Computed properties of WVSi2 (Pmc21)

This crystal was built from WTiSi2 (Pmc21; itself made from TiSi by substitution) by replacing Ti by V.

PBE: plane-wave DFT (our DFT code), gave the structure
SevenNet-0: machine-learned potential, relaxed for itself

Computing times, on virtual CPUs of a shared Intel Xeon (Granite Rapids) server
Method | k-points | One run
PBE (our DFT code) | 10×8×6 | 2.6 min on 4 CPUs
SevenNet-0 | n/a | under 1 s on 1 CPU
One run is the wall time to compute the 8-atom cell from scratch, at fixed geometry with those k-points, plus any analysis of its bands, orbitals and charges, which differs between methods.

The density of states is a broadened average over interpolated bands, and can be 20% or more from the value at the Fermi level itself. Bulk WVSi2 was computed with parallel spins. At its relaxed geometry under PBE, the lower of two antiparallel starts ends within 15 meV per magnetic atom, so the true order is left open.

The crystal is orthorhombic, Pmc21 (No. 26), with a = 4.049 Å, b = 4.730 Å, c = 5.793 Å. Its sites are Si 2a (0, 0.406, 0.046), 2b (1/2, 0.102, 0.955); V 2b (1/2, 0.395, 0.322); W 2a (0, 0.103, 0.678).

At 0 K, SevenNet-0 finds it unstable, with imaginary vibration in a supercell of 64 atoms (down to 45i cm⁻¹).

Property | PBE | SevenNet-0
Formation energy (eV/atom) | −0.226 | −0.369
Spin moment per atom (μB) | 0.18 | n/a
Volume per atom (Å³) | 13.87 | 13.79
Bulk modulus (GPa) | n/a | 194
Density of states at E_F (states/eV per atom) | 0.59 | n/a

It has no band gap in PBE, and the states at the Fermi level are mainly V d and W d. Local-orbital LDA in the program SIESTA disagrees on the density of states at E_F, giving 0.90 states/eV per atom.